Tetragonal Sc8MnFeAl6 from first principles

Sc8MnFeAl6 was built from Sc4FeAl3 (P4/mmm) by replacing 50% of the Fe by Mn in an ordered pattern.

r2SCAN: meta-GGA DFT (VASP), gave the structure
PBEsol: plane-wave DFT (VASP), relaxed for itself
PET-OMat-S: machine-learned potential, relaxed for itself

Computing times, on virtual CPUs of a shared AMD EPYC server
Method | k-points | One run
r2SCAN (VASP) | 6×6×6 | not given
PBEsol (VASP) | 6×6×6 | not given
mBEEF (VASP) | 6×6×6 | not given
PET-OMat-S | n/a | under 1 s on 1 CPU
PBEsol+DMFT (w2dynamics) | 8×8×8 | 18 min on 16 CPUs
One run is the wall time to compute the 16-atom cell from scratch, at fixed geometry with those k-points, plus any analysis of its bands, orbitals and charges, which differs between methods. DMFT's k-points and times are for primitive cells, which can have fewer atoms, and one run covers its bands and all the iterations of its loop.

r2SCAN tends to overstate a metal's moments. The formation energy's elemental references include antiferromagnetic fcc Mn. The density of states is a broadened average over interpolated bands, and can be 20% or more from the value at the Fermi level itself. The spins were started parallel, and another order may lie lower.

The crystal is tetragonal, I4/mmm (No. 139), with a = 4.717 Å, c = 27.256 Å. Its sites are Al 4e (0, 0, 0.2500), 4e (0, 0, 0.1228), 4e (0, 0, 0.3779); Sc 8g (0, 1/2, 0.0586), 8g (0, 1/2, 0.1862); Mn 2a (0, 0, 0); Fe 2b (0, 0, 1/2).

Property | r2SCAN | PBEsol | PET-OMat-S
Formation energy (eV/atom) | −0.395 | −0.376 | −0.359
Spin moment per atom (μB) | 0.26 | 0.04 | n/a
Volume per atom (Å³) | 18.95 | 17.84 | 18.40
Bulk modulus (GPa) | n/a | n/a | 82
Density of states within 0.4 eV of E_F (states/eV per atom) | 0.57 | 0.62 | n/a

It has no band gap in r2SCAN. r2SCAN-L in the program VASP has no result, as it failed a test of convergence. Dynamical mean-field theory (PBEsol+DMFT in w2dynamics; U = 6.6 eV and J = 0.82 eV on Fe d; U = 6 eV and J = 0.76 eV on Mn d) describes the paramagnet at 600 K. Such results depend on U and J. The paramagnet is a metal whose carriers scatter strongly off the large moments of Mn, so no mass enhancement is given. It has unscreened d moments of up to 2.9 μB.

At 0 K, PET-OMat-S finds a vibration that is very soft or unstable. Its r2SCAN energy of mixing from Sc4FeAl3 and Sc4MnAl3 in the P4/mmm structure is −9 meV/atom.